Cd4ZnS4Se (R3m)

The starting structure is that of CdS (F-43m), with 1/5 of the S replaced by Se and 1/5 of the Cd replaced by Zn in one ordered arrangement.

How was it computed?
Our DFT code relaxed the cell in HSE06, with our DFT code's soft PAW datasets, plane waves to 420 eV, Gaussian smearing of 0.02 eV. That geometry also served for PBEsol+U (VASP; U = 7.5 eV on Zn d). A copy was also relaxed with r2SCAN (our DFT code).

Computing times, on virtual CPUs of a shared AMD EPYC server
Method | k-points | One run
HSE06 (our DFT code) | 7×7×7 | 59 s on 16 CPUs
HSE06 (VASP) | 4×4×4 | not given
r2SCAN (our DFT code) | 7×7×7 | 2.5 min on 1 CPU
PBEsol+U (VASP) | 7×7×7 | not given
r2SCAN+D4 (our DFT code) | 7×7×7 | 89 s on 1 CPU
OFR2 (VASP) | 7×7×7 | not given
sX-LDA (VASP) | 4×4×4 | not given
One run is the wall time to compute the 10-atom cell from scratch, at fixed geometry with those k-points, plus any analysis of its bands, orbitals and charges, which differs between methods. Semilocal runs correct the energies, forces and stresses of HSE06 (VASP) and sX-LDA (VASP) for a coarse k-mesh, and a single run's time leaves them out.

The formation energy's elemental references include the S8 molecule.

Where are the atoms?
The crystal is trigonal (R3m). Its primitive cell in POSCAR format:
Cd4ZnS4Se
1.0
4.1342 0 0
-2.0671 -3.5803 0
0 2.3869 -16.9009
S Zn Se Cd
4 1 1 4
Direct
0.0494 0.0988 0.1482
0.4502 0.9003 0.3505
0.2481 0.4962 0.7444
0.6487 0.2973 0.946
0.2019 0.4038 0.6056
0.8532 0.7065 0.5597
0.9992 0.9985 0.9977
0.4 0.8 0.2
0.8008 0.6017 0.4025
0.5985 0.197 0.7954

Zn has 1 S at 2.34 and 3 Se at 2.51 Å.

What does the calculation predict?
Property | HSE06 | r2SCAN | PBEsol+U
Band gap (eV) | 2.08 | 1.55 | 1.03
Formation energy (eV/atom) | −0.804 | −0.830 | n/a
Volume per atom (Å³) | 25.02 | 24.84 | n/a
Harmonic-mean electron mass (m_e) | n/a | 0.146 | n/a
Harmonic-mean hole mass (m_e) | n/a | 0.35 | n/a

In HSE06 the gap is direct; the valence edge is mainly S p and Se p; the conduction edge is mainly Cd s and S s.

What is known of its stability?
At 0 K, PBEsol in our DFT code finds no imaginary vibration at the zone centre.